Relaxed structures: Ir2Rh2Cu

Hydrostatic pressure was applied to Ir2Rh2Cu. The atoms and the lattice relaxed at each pressure.

Ir2Rh2Cu (Cm), at 5 GPa, relaxed in r2SCAN:
{"group": "Cm", "cell": {"a": 8.407, "b": 3.764, "c": 5.948, "beta": 134.96}, "sites": [["Cu", "2a", 0.4991, 0.5, 0.9987], ["Ir", "2a", 0.1015, 0.5, 0.4001], ["Ir", "2a", 0.3023, 0.5, 0.2015], ["Rh", "2a", 0.1997, 0, 0.8035], ["Rh", "2a", 0.3974, 0, 0.5962]]}

Ir2Rh2Cu (Cm), at 10 GPa, relaxed in r2SCAN:
{"group": "Cm", "cell": {"a": 8.365, "b": 3.744, "c": 5.918, "beta": 134.96}, "sites": [["Cu", "2a", 0.4991, 0.5, 0.9986], ["Ir", "2a", 0.1016, 0.5, 0.4001], ["Ir", "2a", 0.3019, 0.5, 0.201], ["Rh", "2a", 0.1999, 0, 0.8036], ["Rh", "2a", 0.3975, 0, 0.5967]]}

Ir2Rh2Cu (Cm), at 20 GPa, relaxed in r2SCAN:
{"group": "Cm", "cell": {"a": 8.291, "b": 3.71, "c": 5.864, "beta": 134.97}, "sites": [["Cu", "2a", 0.4992, 0.5, 0.9985], ["Ir", "2a", 0.1019, 0.5, 0.4003], ["Ir", "2a", 0.3013, 0.5, 0.2001], ["Rh", "2a", 0.2001, 0, 0.8037], ["Rh", "2a", 0.3975, 0, 0.5973]]}
